Relaxed structures from a DFT study of interstitial Mn in C (Fd-3m)

They can include metastable forms and reference structures, such as a clean host or a free molecule. Learned potentials proposed many of the starting structures, and made any amorphous part.

A periodic cell (C128Mn, charge +2, net moment 1 μB), relaxed in r2SCAN with forces of up to 0.18 eV/Å left:
129
Lattice="7.1195 -7.1195 0 7.1195 0 7.1195 0 -7.1195 7.1195" pbc="T T T"
C 6.687 -5.81 1.288
C 1.321 -0.444 1.329
C 3.039 -2.182 1.371
C 4.722 -3.932 1.481
C 7.551 -8.459 2.215
C 5.779 -6.679 2.2
C 3.979 -4.919 2.234
C 2.193 -3.111 2.233
C 6.667 -7.571 3.102
C 4.899 -5.793 3.105
C 8.434 -5.783 3.101
C 3.096 -3.997 3.122
C 6.665 -4.014 3.132
C 1.322 -2.226 3.11
C 3.091 -0.435 3.12
C 4.868 -2.19 3.154
C 7.577 -10.25 3.974
C 5.779 -8.473 3.994
C 9.327 -8.457 4.005
C 4.01 -6.682 3.992
C 7.547 -6.678 3.994
C 2.237 -4.903 3.983
C 5.774 -4.902 4.008
C 3.986 -3.111 4.016
C 6.688 -9.385 4.863
C 4.899 -7.568 4.88
C 8.433 -7.573 4.888
C 3.123 -5.793 4.88
C 6.666 -5.785 4.887
C 10.207 -5.791 4.884
C 1.369 -4.018 4.857
C 4.885 -4.005 4.894
C 8.443 -4.008 4.887
C 3.101 -2.224 4.9
C 6.667 -2.229 4.891
C 4.879 -0.455 4.881
C 5.886 -10.445 5.595
C 7.68 -12.09 5.701
C 9.342 -10.243 5.779
C 7.543 -8.471 5.784
C 11.113 -8.457 5.78
C 3.978 -8.438 5.754
C 2.237 -6.688 5.771
C 5.774 -6.665 5.77
C 9.323 -6.682 5.777
C 4 -4.899 5.777
C 7.553 -4.895 5.777
C 5.775 -3.116 5.78
C 6.641 -11.428 6.365
C 11.974 -5.84 6.626
C 8.458 -9.336 6.673
C 4.721 -9.182 6.747
C 3.094 -7.552 6.675
C 10.222 -7.567 6.666
C 6.666 -7.54 6.658
C 1.368 -5.813 6.653
C 4.887 -5.78 6.669
C 8.444 -5.785 6.665
C 3.114 -4.005 6.667
C 6.666 -4.006 6.667
C 10.199 -4.006 6.667
C 4.885 -2.229 6.667
C 8.439 -2.225 6.667
C 6.671 -0.46 6.659
C 5.881 -12.197 7.351
C 7.579 -13.816 7.544
C 9.343 -12.013 7.548
Mn 5.81 -10.301 7.487
C 11.11 -6.688 7.548
C 3.844 -10.19 7.605
C 11.119 -10.236 7.558
C 12.895 -8.461 7.551
C 2.192 -8.44 7.563
C 9.352 -8.443 7.561
C 5.754 -8.321 7.577
C 3.983 -6.655 7.561
C 7.561 -6.665 7.557
C 5.776 -4.892 7.557
C 9.325 -4.898 7.557
C 7.552 -3.116 7.556
C 7.677 -10.136 7.657
C 10.235 -9.343 8.448
C 12.007 -7.571 8.44
C 8.466 -7.545 8.447
C 3.099 -5.772 8.45
C 6.667 -5.782 8.445
C 10.225 -5.789 8.434
C 4.887 -4.006 8.446
C 8.44 -4.004 8.447
C 6.664 -2.227 8.443
C 8.459 -11.121 8.456
C 4.866 -7.518 8.481
C 6.75 -9.238 8.561
C 9.326 -13.788 9.336
C 7.543 -12.009 9.322
C 11.113 -12.013 9.335
C 9.353 -10.231 9.349
C 12.898 -10.239 9.332
C 11.124 -8.458 9.337
C 5.776 -6.661 9.347
C 9.351 -6.668 9.335
C 7.559 -4.9 9.33
C 3.977 -8.435 9.357
C 7.605 -8.399 9.391
C 5.759 -10.21 9.469
C 10.224 -11.126 10.225
C 12.008 -9.354 10.223
C 8.466 -9.345 10.246
C 6.667 -7.553 10.239
C 10.236 -7.568 10.224
C 4.881 -5.792 10.218
C 8.456 -5.789 10.218
C 6.671 -4.017 10.212
C 11.106 -13.793 11.117
C 9.326 -12.016 11.111
C 12.894 -12.047 11.079
C 7.561 -10.235 11.127
C 11.108 -10.243 11.106
C 9.351 -8.458 11.123
C 5.776 -8.443 11.133
C 7.571 -6.689 11.104
C 11.975 -11.166 11.953
C 10.224 -9.357 12.005
C 8.457 -7.575 12.004
C 6.678 -5.833 11.961
C 12.893 -13.834 12.865
C 11.099 -12.026 12.885
C 9.324 -10.237 12.894
C 7.557 -8.46 12.893

A periodic cell (C128Mn, charge +2, net moment 1 μB), relaxed in r2SCAN with forces of up to 0.21 eV/Å left:
129
Lattice="7.1195 -7.1195 0 7.1195 0 7.1195 0 -7.1195 7.1195" pbc="T T T"
C 3.036 -2.338 1.241
C 6.732 -5.824 1.329
C 4.96 -4.16 1.312
C 1.372 -0.463 1.34
C 7.605 -8.47 2.225
C 5.832 -6.699 2.225
C 4.051 -4.94 2.235
C 2.254 -3.143 2.22
C 6.717 -7.581 3.117
C 4.941 -5.816 3.122
C 8.479 -5.79 3.119
C 3.173 -4.007 3.107
C 6.74 -4.039 3.137
C 1.373 -2.233 3.115
C 3.037 -0.386 3.189
C 4.831 -2.034 3.295
C 7.618 -10.255 3.994
C 5.831 -8.472 3.999
C 9.347 -8.457 4.034
C 4.051 -6.694 4.006
C 7.596 -6.686 4.011
C 2.283 -4.906 4.002
C 5.819 -4.911 4.009
C 4.029 -3.093 4.028
C 6.733 -9.366 4.874
C 4.943 -7.576 4.885
C 8.479 -7.575 4.911
C 3.17 -5.8 4.897
C 6.708 -5.798 4.897
C 10.266 -5.788 4.908
C 1.392 -4.022 4.888
C 4.94 -4.004 4.895
C 8.489 -4.022 4.889
C 3.139 -2.226 4.916
C 6.727 -2.236 4.906
C 4.944 -0.43 4.931
C 5.852 -10.286 5.738
C 7.626 -12.045 5.771
C 9.398 -10.252 5.782
C 4.05 -8.462 5.76
C 7.621 -8.481 5.773
C 11.167 -8.461 5.798
C 2.284 -6.696 5.79
C 5.819 -6.684 5.787
C 9.383 -6.689 5.793
C 4.051 -4.906 5.787
C 7.599 -4.911 5.786
C 5.828 -3.125 5.789
C 4.962 -9.384 6.538
C 10.233 -4.076 6.62
C 6.743 -11.162 6.652
C 8.526 -9.367 6.658
C 3.175 -7.587 6.692
C 6.738 -7.559 6.659
C 10.278 -7.58 6.681
C 1.393 -5.81 6.673
C 4.938 -5.798 6.69
C 8.486 -5.81 6.674
C 12.061 -5.815 6.664
C 3.166 -4.02 6.676
C 6.713 -4.021 6.675
C 4.941 -2.237 6.68
C 8.481 -2.248 6.663
C 6.724 -0.466 6.675
C 5.994 -8.551 7.404
C 5.854 -12.077 7.529
C 3.968 -10.361 7.453
C 7.678 -10.294 7.52
C 7.617 -13.823 7.559
C 9.395 -12.034 7.563
C 11.172 -10.25 7.566
C 2.257 -8.477 7.554
C 9.397 -8.473 7.565
C 12.95 -8.47 7.567
C 4.032 -6.667 7.604
C 7.613 -6.688 7.575
C 11.17 -6.696 7.565
C 5.83 -4.907 7.572
C 9.371 -4.933 7.562
C 7.6 -3.135 7.565
C 8.525 -11.157 8.449
C 6.874 -9.41 8.409
C 8.483 -4.038 8.45
C 10.286 -9.362 8.454
Mn 4.908 -9.298 8.522
C 8.511 -7.58 8.455
C 12.06 -7.584 8.455
C 3.139 -5.78 8.467
C 6.728 -5.791 8.462
C 10.276 -5.814 8.453
C 4.94 -4.018 8.458
C 6.718 -2.241 8.456
C 4.835 -7.402 8.659
C 7.622 -12.046 9.334
C 5.997 -10.417 9.261
C 9.398 -10.253 9.343
C 12.95 -10.251 9.344
C 7.638 -8.473 9.347
C 11.172 -8.473 9.344
C 9.393 -6.694 9.346
C 7.611 -4.91 9.347
C 9.348 -13.784 9.355
C 11.166 -12.018 9.353
C 5.861 -6.639 9.385
C 4.073 -8.172 9.643
C 10.278 -11.137 10.237
C 8.513 -9.364 10.237
C 12.062 -9.362 10.231
C 6.736 -7.572 10.245
C 10.285 -7.584 10.233
C 8.512 -5.797 10.234
C 6.723 -4.019 10.234
C 4.943 -5.765 10.266
C 9.38 -12.025 11.125
C 12.956 -12.022 11.131
C 11.169 -10.251 11.118
C 7.614 -10.242 11.129
C 9.393 -8.471 11.123
C 7.628 -6.688 11.127
C 11.158 -13.766 11.17
C 5.861 -8.433 11.177
C 12.061 -11.151 11.999
C 10.277 -9.362 12.003
C 8.511 -7.581 12.018
C 6.729 -5.804 12.012
C 12.956 -13.804 12.914
C 11.17 -12.044 12.891
C 9.371 -10.25 12.884
C 7.614 -8.471 12.904

A periodic cell (C280Mn, charge +1), relaxed in r2SCAN:
281
Lattice="0 -7.1195 10.6792 -7.1195 -10.6792 0 10.6792 0 -7.1195" pbc="T T T"
C 9.35 -1.358 -6.659
C 4.042 -10.234 -6.639
C 3.137 -9.338 -5.752
C 4.898 -7.56 -5.779
C 6.675 -5.783 -5.786
C 8.455 -4.006 -5.786
C 8.46 -0.469 -5.758
C 2.23 -10.237 -4.88
C 4.014 -8.451 -4.879
C 5.785 -6.672 -4.896
C 7.565 -4.895 -4.898
C 5.786 -3.112 -4.898
C 9.346 -3.123 -4.89
C 7.568 -1.347 -4.882
C 3.117 -11.127 -3.998
C 1.334 -9.342 -4
C 4.898 -9.345 -3.999
C 3.11 -7.56 -4.002
C 6.673 -7.568 -4.011
C 4.888 -5.783 -4.012
C 6.673 -4.006 -4.009
C 4.897 -2.223 -4.007
C 8.455 -2.234 -3.998
C 6.675 -0.446 -4.003
C 2.223 -12.016 -3.113
C 0.444 -10.232 -3.115
C 4.004 -10.236 -3.111
C 2.222 -8.453 -3.113
C 5.781 -8.459 -3.12
C 0.444 -6.672 -3.111
C 3.994 -6.674 -3.123
C 7.562 -6.682 -3.129
C 2.224 -4.893 -3.114
C 5.776 -4.896 -3.127
C 4.007 -3.114 -3.118
C 7.562 -3.121 -3.114
C 5.785 -1.334 -3.116
C 3.112 -12.904 -2.227
C -2.223 -11.123 -2.224
C 1.331 -11.12 -2.229
C 4.89 -11.128 -2.223
C -0.446 -9.341 -2.225
C 3.108 -9.346 -2.225
C 1.332 -7.563 -2.224
C 4.874 -7.568 -2.242
C -0.445 -5.784 -2.222
C 3.108 -5.784 -2.229
C 6.655 -5.793 -2.248
C 1.339 -4.009 -2.223
C 4.891 -4.005 -2.232
C 8.451 -4.015 -2.229
C 3.121 -2.228 -2.225
C 6.672 -2.224 -2.228
C 7.559 -8.493 -1.377
C 5.748 -6.681 -1.367
C 7.546 -4.918 -1.358
C 2.216 -13.789 -1.344
C 0.44 -12.004 -1.345
C 4 -12.016 -1.333
C -1.336 -10.23 -1.336
C 2.22 -10.234 -1.336
C 5.778 -10.242 -1.338
C -3.111 -8.451 -1.332
C 0.443 -8.453 -1.335
C 3.993 -8.458 -1.34
C -1.334 -6.673 -1.333
C 2.221 -6.674 -1.336
C 0.446 -4.896 -1.334
C 3.995 -4.895 -1.344
C 2.232 -3.122 -1.334
C 5.78 -3.115 -1.343
C 4.006 -1.334 -1.336
C 8.428 -5.889 -0.585
C 3.136 -14.664 -0.465
C 1.326 -12.885 -0.462
C 6.59 -7.609 -0.513
C 4.873 -5.785 -0.462
C 6.664 -4.006 -0.455
C 4.895 -12.9 -0.443
C -3.999 -11.124 -0.44
C -0.449 -11.117 -0.449
C 3.107 -11.125 -0.445
C 4.876 -9.355 -0.449
C -2.224 -9.341 -0.444
C 1.332 -9.343 -0.446
C -3.997 -7.559 -0.44
C -0.445 -7.563 -0.445
C 3.108 -7.565 -0.448
C -2.223 -5.783 -0.444
C 1.333 -5.786 -0.445
C -0.443 -4.008 -0.443
C 3.112 -4.007 -0.447
C 1.35 -2.24 -0.441
C 4.89 -2.222 -0.447
C 7.612 -6.928 0.209
C 0.418 -13.747 0.414
C -1.346 -12.001 0.44
C 2.218 -12.008 0.443
C 5.783 -12.014 0.447
C -3.114 -10.23 0.447
C 0.442 -10.231 0.443
C 3.994 -10.239 0.443
C -1.334 -8.453 0.444
C 2.222 -8.454 0.444
C 5.754 -8.473 0.436
C -3.111 -6.671 0.446
C 0.445 -6.675 0.444
C 3.995 -6.673 0.441
C -1.333 -4.896 0.446
C 2.222 -4.896 0.444
C 5.736 -4.877 0.417
C 9.421 -4.812 0.423
C 0.449 -3.123 0.448
C 3.989 -3.103 0.443
C 2.228 -1.335 0.45
C 4.015 -13.781 0.455
C -4.88 -8.448 0.458
C 8.351 -7.736 1.165
C 1.282 -14.551 1.335
C -4.012 -12.899 1.336
C -0.466 -12.876 1.331
C 3.111 -12.893 1.34
C -2.23 -11.118 1.333
C 1.331 -11.117 1.335
C 4.886 -11.128 1.334
C 6.647 -9.369 1.326
C -3.998 -9.341 1.341
C -0.445 -9.342 1.332
C 3.111 -9.342 1.334
C -2.223 -7.564 1.334
C 1.334 -7.564 1.333
C 4.886 -7.557 1.333
C -0.444 -5.786 1.334
C 3.11 -5.783 1.334
C 1.335 -4.008 1.337
C 4.862 -3.98 1.331
C -0.441 -2.238 1.344
C -5.769 -11.126 1.352
Mn 8.394 -5.846 1.383
C 10.364 -5.772 1.405
C 6.505 -5.627 1.441
C 0.208 -15.372 2.194
C -1.369 -13.756 2.227
C 2.212 -13.763 2.245
C -6.672 -12.018 2.232
C -3.125 -12.007 2.224
C 0.439 -12 2.227
C 4.001 -12.01 2.228
C -4.888 -10.233 2.234
C -1.336 -10.233 2.22
C 2.223 -10.229 2.225
C 5.772 -10.244 2.221
C -3.111 -8.455 2.224
C 0.447 -8.455 2.222
C 4.002 -8.45 2.225
C 7.54 -8.483 2.193
C -1.333 -6.676 2.222
C 2.225 -6.675 2.223
C 5.753 -6.649 2.248
C 0.446 -4.898 2.225
C 3.991 -4.888 2.229
C 2.22 -3.114 2.227
C 4.057 -15.536 2.26
C 9.549 -6.622 2.47
C 3.117 -14.667 3.131
C -5.787 -12.907 3.119
C -2.242 -12.887 3.119
C 1.328 -12.88 3.133
C 4.896 -12.896 3.118
C -4.007 -11.127 3.116
C -0.449 -11.118 3.116
C 3.114 -11.117 3.117
C 6.673 -11.123 3.113
C -2.223 -9.351 3.107
C 1.335 -9.342 3.115
C 4.895 -9.34 3.111
C 8.456 -9.348 3.105
C -0.441 -7.568 3.108
C 3.113 -7.562 3.117
C 6.686 -7.551 3.102
C -2.225 -5.787 3.109
C 1.339 -5.786 3.11
C 4.868 -5.777 3.141
C -0.445 -4.01 3.116
C 3.108 -4.001 3.118
C -0.483 -14.616 3.191
C 1.483 -16.558 3.288
C -1.352 -15.566 4.033
C -3.122 -13.791 4.01
C 0.44 -13.76 4.039
C 4.006 -13.781 4.013
C -4.899 -12.017 4.008
C -1.339 -12.009 4.006
C 2.224 -11.999 4.013
C 5.786 -12.01 4.005
C -3.115 -10.245 3.996
C 0.446 -10.231 4.005
C 4.006 -10.228 4.004
C 7.565 -10.234 4.001
C -1.331 -8.468 3.989
C 2.227 -8.454 4.004
C 5.791 -8.447 3.998
C 0.456 -6.679 3.994
C 3.993 -6.67 4.018
C 7.589 -6.697 4.038
C -1.332 -4.902 4.001
C 2.223 -4.895 4.006
C 0.442 -3.119 4.007
C 2.242 -15.539 4.056
C -0.439 -16.461 4.904
C -2.235 -14.679 4.912
C 1.333 -14.663 4.917
C -4.009 -12.905 4.899
C -0.449 -12.885 4.914
C 3.113 -12.894 4.9
C -2.227 -11.131 4.89
C 1.335 -11.115 4.901
C 4.896 -11.119 4.893
C -4.011 -9.364 4.876
C -0.443 -9.348 4.891
C 3.118 -9.341 4.894
C 6.678 -9.342 4.892
C -2.22 -7.59 4.862
C 1.34 -7.566 4.894
C 4.897 -7.56 4.894
C -0.428 -5.794 4.876
C 3.109 -5.783 4.904
C 1.337 -4.006 4.895
C -1.3 -6.706 5.734
C -3.12 -15.571 5.795
C 0.445 -15.568 5.794
C -4.896 -13.795 5.789
C -1.338 -13.788 5.795
C 2.223 -13.781 5.795
C -3.117 -12.018 5.785
C 0.444 -12.004 5.795
C 4.004 -12.008 5.783
C -1.333 -10.249 5.773
C 2.229 -10.23 5.786
C 0.455 -8.459 5.784
C 4.009 -8.452 5.784
C 2.226 -6.675 5.79
C 5.787 -6.673 5.788
C 0.455 -4.903 5.778
C -2.221 -9.377 6.649
C -2.224 -16.462 6.679
C -4.005 -14.682 6.682
C -0.447 -14.68 6.681
C -2.227 -12.902 6.68
C 1.334 -12.897 6.682
C -4.009 -11.13 6.671
C -0.443 -11.124 6.678
C 3.115 -11.121 6.674
C 1.342 -9.346 6.677
C -0.432 -7.575 6.673
C 3.12 -7.564 6.676
C 1.342 -5.785 6.682
C -1.303 -8.504 7.544
C -3.111 -17.353 7.567
C -4.889 -15.569 7.573
C -1.336 -15.571 7.568
C -3.114 -13.791 7.569
C -1.334 -12.014 7.567
C -3.119 -10.248 7.557
C 0.455 -10.242 7.566
C 2.236 -8.459 7.567
C 0.468 -6.685 7.581
C -3.999 -16.461 8.459
C -5.763 -14.664 8.466
C -2.224 -14.681 8.457
C -4 -12.897 8.458
C -2.224 -11.127 8.454
C -0.427 -9.363 8.455
C 1.354 -7.576 8.463
C -3.112 -12.011 9.346
C -1.33 -10.24 9.343
C 0.474 -8.483 9.349
C -4.882 -17.353 9.352
C -4.883 -13.78 9.351
C -5.755 -16.456 10.259
C -0.382 -7.632 10.273

A periodic cell (C280Mn, charge -1, net moment 2 μB), relaxed in r2SCAN:
281
Lattice="0 -7.1195 10.6792 -7.1195 -10.6792 0 10.6792 0 -7.1195" pbc="T T T"
C 9.371 -1.388 -6.633
C 4.904 -7.562 -5.776
C 6.674 -5.782 -5.787
C 8.456 -4.008 -5.784
C 8.472 -0.476 -5.758
C 3.167 -9.339 -5.731
C 2.243 -10.238 -4.879
C 4.031 -8.455 -4.867
C 5.784 -6.67 -4.897
C 7.563 -4.894 -4.9
C 5.783 -3.109 -4.907
C 9.35 -3.132 -4.881
C 7.573 -1.346 -4.888
C 3.123 -11.126 -3.998
C 1.338 -9.342 -4.008
C 4.911 -9.344 -3.987
C 3.112 -7.561 -4.007
C 6.675 -7.564 -4.006
C 4.882 -5.78 -4.02
C 6.668 -4 -4.018
C 4.893 -2.221 -4.015
C 8.454 -2.23 -4.003
C 6.677 -0.443 -4.012
C 2.226 -12.008 -3.121
C 0.445 -10.227 -3.124
C 4.009 -10.236 -3.108
C 2.223 -8.453 -3.118
C 5.787 -8.457 -3.113
C 0.443 -6.674 -3.119
C 3.989 -6.673 -3.129
C 7.558 -6.673 -3.124
C 2.216 -4.893 -3.122
C 5.766 -4.891 -3.14
C 4.002 -3.115 -3.126
C 7.558 -3.11 -3.127
C 5.782 -1.328 -3.126
C 6.64 -5.781 -2.262
C 3.111 -12.892 -2.238
C -2.225 -11.121 -2.23
C 1.329 -11.113 -2.238
C 4.894 -11.128 -2.219
C -0.447 -9.34 -2.231
C 3.109 -9.345 -2.227
C 1.331 -7.564 -2.229
C 4.87 -7.565 -2.247
C -0.445 -5.786 -2.226
C 3.101 -5.783 -2.238
C 1.334 -4.007 -2.226
C 4.881 -4.002 -2.244
C 8.44 -3.995 -2.247
C 3.123 -2.234 -2.227
C 6.665 -2.216 -2.24
C 2.219 -13.764 -1.367
C 0.436 -11.993 -1.357
C 7.552 -8.469 -1.357
C 5.74 -6.678 -1.38
C 3.986 -4.898 -1.356
C 7.513 -4.887 -1.39
C 5.767 -3.106 -1.356
C 4.001 -12.014 -1.335
C -1.337 -10.227 -1.341
C 2.218 -10.232 -1.341
C 5.781 -10.24 -1.335
C -3.11 -8.451 -1.332
C 0.442 -8.453 -1.339
C 3.992 -8.458 -1.343
C -1.335 -6.674 -1.336
C 2.218 -6.676 -1.341
C 0.444 -4.898 -1.336
C 2.236 -3.131 -1.333
C 4.006 -1.334 -1.337
C 8.419 -5.746 -0.561
C 3.108 -14.657 -0.47
C 1.316 -12.868 -0.479
C -0.453 -11.111 -0.455
C 4.877 -9.354 -0.45
C 3.105 -7.567 -0.451
C 6.601 -7.585 -0.517
C 4.859 -5.785 -0.48
C 3.114 -4.013 -0.452
C 6.64 -3.988 -0.479
C 4.885 -2.218 -0.453
C 4.889 -12.907 -0.441
C -3.993 -11.126 -0.436
C 3.106 -11.123 -0.449
C -2.223 -9.34 -0.445
C 1.33 -9.342 -0.449
C -3.994 -7.56 -0.438
C -0.446 -7.563 -0.447
C -2.222 -5.783 -0.444
C 1.333 -5.788 -0.447
C -0.442 -4.011 -0.442
C 1.362 -2.257 -0.436
C 9.196 -4.715 0.246
C 7.454 -6.782 0.338
C 0.392 -13.715 0.394
C -1.353 -11.993 0.438
C 2.214 -12.007 0.435
C 5.781 -12.017 0.445
C 0.439 -10.228 0.44
C 3.993 -10.24 0.44
C -1.334 -8.451 0.445
C 2.218 -8.455 0.442
C 5.754 -8.471 0.43
C -3.109 -6.671 0.447
C 0.444 -6.676 0.444
C 3.991 -6.677 0.435
C -1.333 -4.897 0.446
C 2.224 -4.901 0.444
C 5.728 -4.888 0.394
C 3.995 -3.113 0.44
C 4.001 -13.794 0.45
C -6.596 -10.262 0.523
C -3.11 -10.228 0.452
C -4.863 -8.452 0.474
C 0.456 -3.134 0.456
C 2.242 -1.345 0.458
C 8.307 -7.691 1.191
C 1.255 -14.557 1.257
C -4.002 -12.907 1.338
C -0.479 -12.868 1.319
C 3.106 -12.902 1.33
C -2.231 -11.113 1.335
C 1.327 -11.118 1.329
C 4.883 -11.131 1.333
C 6.649 -9.366 1.332
C -0.447 -9.341 1.335
C 3.107 -9.345 1.332
C -2.22 -7.562 1.338
C 1.332 -7.565 1.334
C 4.881 -7.568 1.328
C -0.444 -5.787 1.336
C 3.109 -5.788 1.332
C 6.556 -5.748 1.301
C 1.339 -4.016 1.341
C 4.87 -3.995 1.322
C -5.739 -11.136 1.38
C -3.985 -9.34 1.355
C -0.435 -2.259 1.364
Mn 8.6 -5.886 1.48
C 10.438 -5.907 1.59
C 7.363 -4.717 2.077
C -1.369 -13.764 2.219
C 2.206 -13.787 2.207
C -6.66 -12.027 2.245
C -3.12 -12.008 2.228
C 0.434 -12.003 2.218
C 3.997 -12.015 2.221
C -1.336 -10.23 2.225
C 2.218 -10.232 2.222
C 5.771 -10.245 2.219
C -3.104 -8.453 2.234
C 0.444 -8.453 2.225
C 3.997 -8.454 2.221
C 7.547 -8.475 2.205
C -1.333 -6.674 2.226
C 2.223 -6.676 2.225
C 5.766 -6.663 2.221
C 0.447 -4.902 2.23
C 3.996 -4.894 2.223
C 2.227 -3.121 2.23
C 4.076 -15.55 2.279
C -4.869 -10.238 2.253
C 9.7 -6.659 2.58
C -0.473 -14.657 3.108
C 3.125 -14.677 3.125
C -5.78 -12.914 3.127
C -2.241 -12.893 3.111
C 1.327 -12.899 3.107
C 4.896 -12.898 3.115
C -3.996 -11.126 3.129
C -0.449 -11.118 3.114
C 3.11 -11.12 3.11
C 6.673 -11.124 3.112
C 8.461 -9.35 3.114
C -2.219 -9.343 3.12
C 1.331 -9.341 3.116
C 4.893 -9.34 3.108
C -0.444 -7.564 3.116
C 3.11 -7.564 3.116
C 6.697 -7.551 3.1
C -2.227 -5.784 3.111
C 1.336 -5.789 3.118
C 4.885 -5.784 3.118
C -0.445 -4.016 3.123
C 3.112 -4.008 3.118
C 1.588 -16.585 3.316
C -1.332 -15.575 3.999
C -3.118 -13.796 4.006
C 0.446 -13.792 3.999
C 4.007 -13.784 4.006
C -4.892 -12.02 4.014
C -1.338 -12.015 4.001
C 2.218 -12.009 3.999
C 5.784 -12.01 4.002
C -3.11 -10.241 4.007
C 0.442 -10.229 4.006
C 4.002 -10.229 3.999
C 7.567 -10.236 4
C -1.335 -8.453 4.007
C 2.22 -8.451 4.008
C 5.794 -8.444 3.993
C 0.446 -6.674 4.007
C 3.999 -6.672 4.007
C 7.625 -6.696 4.026
C -1.337 -4.897 4.003
C 2.223 -4.897 4.01
C 0.445 -3.121 4.011
C 2.277 -15.55 4.072
C -0.421 -16.465 4.882
C -2.224 -14.688 4.894
C 1.345 -14.671 4.903
C -4.006 -12.911 4.901
C -0.445 -12.904 4.889
C 3.111 -12.896 4.89
C -2.222 -11.131 4.893
C 1.331 -11.12 4.892
C 4.891 -11.118 4.887
C -4.004 -9.353 4.888
C -0.447 -9.341 4.9
C 3.112 -9.34 4.892
C 6.679 -9.34 4.887
C -2.23 -7.566 4.888
C 1.33 -7.562 4.904
C 4.899 -7.56 4.887
C -0.442 -5.786 4.893
C 3.11 -5.786 4.902
C 1.333 -4.011 4.903
C -3.116 -15.575 5.786
C 0.453 -15.569 5.779
C -4.897 -13.799 5.792
C -1.334 -13.796 5.781
C 2.221 -13.784 5.786
C -3.115 -12.02 5.785
C 0.441 -12.012 5.781
C 3.997 -12.008 5.774
C -1.338 -10.245 5.777
C 2.219 -10.23 5.782
C 0.438 -8.445 5.799
C 4.006 -8.449 5.779
C -1.338 -6.664 5.773
C 2.218 -6.673 5.798
C 5.794 -6.671 5.774
C 0.441 -4.898 5.794
C -2.221 -16.463 6.67
C -4.005 -14.687 6.681
C -0.443 -14.684 6.67
C -2.224 -12.907 6.674
C 1.331 -12.899 6.672
C -4.008 -11.131 6.674
C -0.446 -11.125 6.674
C 3.108 -11.12 6.667
C -2.227 -9.365 6.655
C 1.333 -9.342 6.68
C -0.458 -7.551 6.702
C 3.116 -7.566 6.677
C 1.326 -5.788 6.704
C -3.112 -17.352 7.562
C -4.894 -15.572 7.576
C -1.334 -15.572 7.56
C -3.114 -13.794 7.566
C -1.335 -12.016 7.564
C -3.121 -10.243 7.56
C 0.442 -10.235 7.567
C -1.355 -8.474 7.551
C 2.239 -8.467 7.573
C 0.47 -6.697 7.629
C -3.998 -16.464 8.461
C -5.77 -14.673 8.469
C -2.223 -14.683 8.454
C -4.001 -12.9 8.457
C -2.224 -11.126 8.453
C -0.445 -9.35 8.462
C 1.367 -7.597 8.473
C -4.885 -13.784 9.348
C -3.112 -12.012 9.344
C -1.332 -10.24 9.346
C -4.873 -17.359 9.362
C 0.487 -8.507 9.37
C -5.726 -16.459 10.288
C -0.333 -7.698 10.346
